Crystal record: Sc8Te3Se5 (Imm2)

Sc8Te3Se5 was built from ScTe (P63/mmc) by replacing 62.5% of the Te by Se in an ordered pattern.

We optimised the atoms and lattice with plane-wave r2SCAN in VASP, keeping the symmetry. For comparison we relaxed it with PBEsol (VASP) and the machine-learned potential PET-MAD-S 1.6.

Computing times, on virtual CPUs of a shared Intel Xeon server
Method | k-points | One run
r2SCAN (VASP) | 8×8×8 | 6.7 min on 16 CPUs
PBEsol (VASP) | 8×8×8 | 3.7 min on 16 CPUs
OFR2 (VASP) | 8×8×8 | 8.1 min on 16 CPUs
PET-MAD-S 1.6 | n/a | under 1 s on 1 CPU
One run is the wall time to compute the 16-atom cell from scratch, at fixed geometry with those k-points, plus any analysis of its bands, orbitals and charges, which differs between methods.

The density of states is a broadened average over interpolated bands, and can be 20% or more from the value at the Fermi level itself.

Orthorhombic, Imm2 (No. 44), with a = 3.926 Å, b = 26.497 Å, c = 6.898 Å
Sc 4d (0, 0.3118, 0.710), 4d (0, 0.1854, 0.628), 4d (0, 0.0674, 0.330), 4d (0, 0.4337, 0.334)
Se 4d (0, 0.3774, 0.004), 2b (1/2, 0, 0.164), 4d (0, 0.2544, 0.332)
Te 4d (0, 0.1321, 0.996), 2a (0, 0, 0.664)

At 0 K, PET-MAD-S 1.6 finds no imaginary vibration in a supercell of 64 atoms. Its r2SCAN energy of mixing from ScTe and ScSe in the P63/mmc structure is +47 meV/atom.

Method | Formation energy (eV/atom) | Volume per atom (Å³) | Bulk modulus (GPa) | Density of states within 0.4 eV of E_F (states/eV per atom)
r2SCAN | −1.603 | 22.42 | n/a | 0.58
PBEsol | −1.478 | 21.53 | n/a | 0.58
PET-MAD-S 1.6 | −1.611 | 22.27 | 78 | n/a

It has no band gap in r2SCAN, and the states at the Fermi level are mainly Sc d.